Relaxed structures: Ti3Pd2Al2

One point defect at a time was put into Ti3Pd2Al2: Ti vacancy (next to 6 Al, 6 Pd and 2 Ti); Al-on-Ti antisite (next to 6 Al, 4 Pd and 4 Ti). The perfect cell has 28 atoms. Its lattice was held, and the atoms relaxed.

Ti3Pd2Al2 (R-3m), spin-polarized, relaxed in r2SCAN:
{"group": "R-3m", "cell": {"a": 4.431, "c": 19.464}, "sites": [["Al", "6c", 0, 0, 0.4208], ["Pd", "6c", 0, 0, 0.279], ["Ti", "3a", 0, 0, 0], ["Ti", "6c", 0, 0, 0.1435]]}

Ti3Pd2Al2 (R-3m), spin-polarized, relaxed in PBEsol:
{"group": "R-3m", "cell": {"a": 4.419, "c": 18.855}, "sites": [["Al", "6c", 0, 0, 0.4243], ["Pd", "6c", 0, 0, 0.2819], ["Ti", "3a", 0, 0, 0], ["Ti", "6c", 0, 0, 0.1436]]}

A neutral Ti vacancy (next to 6 Al, 6 Pd and 2 Ti) in Ti3Pd2Al2 (R-3m), 28-atom cell, spin-polarized, relaxed in r2SCAN:
{"group": "R-3m", "cell": {"a": 8.863, "c": 19.464}, "sites": [["Al", "6c", 0, 0, 0.4216], ["Al", "18h", 0.0053, 0.5027, 0.4198], ["Pd", "6c", 0, 0, 0.2748], ["Pd", "18h", 0.006, 0.503, 0.2809], ["Ti", "6c", 0, 0, 0.1291], ["Ti", "9e", 0, 0.5, 0], ["Ti", "18h", 0.0065, 0.5032, 0.8544]]}

A neutral Ti vacancy (next to 6 Al, 6 Pd and 2 Ti) in Ti3Pd2Al2 (R-3m), 28-atom cell, spin-polarized, relaxed in PBEsol:
{"group": "R-3m", "cell": {"a": 8.839, "c": 18.855}, "sites": [["Al", "6c", 0, 0, 0.4239], ["Al", "18h", 0.0069, 0.5034, 0.4242], ["Pd", "6c", 0, 0, 0.2759], ["Pd", "18h", 0.0036, 0.5018, 0.2841], ["Ti", "6c", 0, 0, 0.1292], ["Ti", "9e", 0, 0.5, 0], ["Ti", "18h", 0.0039, 0.5019, 0.853]]}

A neutral Al-on-Ti antisite (next to 6 Al, 4 Pd and 4 Ti) in Ti3Pd2Al2 (R-3m), 28-atom cell, spin-polarized, relaxed in r2SCAN:
{"group": "R3m", "cell": {"a": 8.863, "c": 19.464}, "sites": [["Al", "3a", 0, 0, 0.1322], ["Al", "3a", 0, 0, 0.4107], ["Al", "3a", 0, 0, 0.5757], ["Al", "9b", 0.0055, 0.5028, 0.583], ["Al", "9b", 0.0062, 0.5031, 0.4226], ["Pd", "3a", 0, 0, 0.2635], ["Pd", "3a", 0, 0, 0.7166], ["Pd", "9b", 0.0016, 0.5008, 0.2818], ["Pd", "9b", 0.0056, 0.5028, 0.7253], ["Ti", "3a", 0, 0, 0.8546], ["Ti", "3a", 0, 0, 0.9969], ["Ti", "9b", 0.0059, 0.503, 0.9999], ["Ti", "9b", 0.0097, 0.5048, 0.1455], ["Ti", "9b", 0.0103, 0.5051, 0.8585]]}

A neutral Al-on-Ti antisite (next to 6 Al, 4 Pd and 4 Ti) in Ti3Pd2Al2 (R-3m), 28-atom cell, spin-polarized, relaxed in PBEsol:
{"group": "R3m", "cell": {"a": 8.839, "c": 18.855}, "sites": [["Al", "3a", 0, 0, 0.1339], ["Al", "3a", 0, 0, 0.4158], ["Al", "3a", 0, 0, 0.571], ["Al", "9b", 0.0074, 0.5037, 0.4261], ["Al", "9b", 0.0081, 0.5041, 0.5793], ["Pd", "3a", 0, 0, 0.2685], ["Pd", "3a", 0, 0, 0.7129], ["Pd", "9b", 0.0003, 0.5002, 0.2844], ["Pd", "9b", 0.0052, 0.5026, 0.7223], ["Ti", "3a", 0, 0, 0.8522], ["Ti", "3a", 0, 0, 0.9962], ["Ti", "9b", 0.0052, 0.5026, 0.0002], ["Ti", "9b", 0.0104, 0.5052, 0.1455], ["Ti", "9b", 0.0123, 0.5061, 0.8587]]}
